WSnS2Te2 (Cm)

The starting structure is that of SnS2 (P6_3mc), with 1/2 of the S replaced by Te and 1/2 of the Sn replaced by W in one ordered arrangement.

The geometry is from PBE+D3(BJ) (420 eV cutoff) under symmetry constraints.

Computing times, on virtual CPUs of a shared Intel Xeon (Granite Rapids) server
Method | k-points | One run
PBE+D3(BJ) | 9×5×9 | 4.2 min on 4 CPUs
One run is the wall time to compute the 12-atom cell from scratch, at fixed geometry with those k-points, plus any analysis of its bands, orbitals and charges, which differs between methods.

The density of states is a broadened average over interpolated bands, and can be 20% or more from the value at the Fermi level itself. The formation energy's elemental references include the S8 molecule. The k-mesh alone can make changes of about 3% in the density of states, so its trend here is hardly resolved.

data_WSnS2Te2
_symmetry_space_group_name_H-M 'Cm'
_symmetry_Int_Tables_number 8
_cell_length_a 25.888
_cell_length_b 3.549
_cell_length_c 6.322
_cell_angle_alpha 90
_cell_angle_beta 103.89
_cell_angle_gamma 90
loop_
_atom_site_label
_atom_site_fract_x
_atom_site_fract_y
_atom_site_fract_z
S1 0.1326 0 0.5061
S2 0.3865 0 0.0143
S3 0.8627 0 0.4961
S4 0.2513 0 0.2827
Sn1 0.1903 0 0.8972
Sn2 0.6935 0 0.401
Te1 0.9875 0 0.9516
Te2 0.7714 0 0.8109
Te3 0.611 0 0.9959
Te4 0.5085 0 0.4632
W1 0.4245 0 0.6467
W2 0.9302 0 0.2844

Property | PBE+D3(BJ)
Formation energy (eV/atom) | −0.240
Volume per atom (Å³) | 23.49
Density of states within 0.4 eV of E_F (states/eV per atom) | 0.36

It has no band gap in PBE+D3(BJ), and the states at the Fermi level are mainly Te p, W d and S p.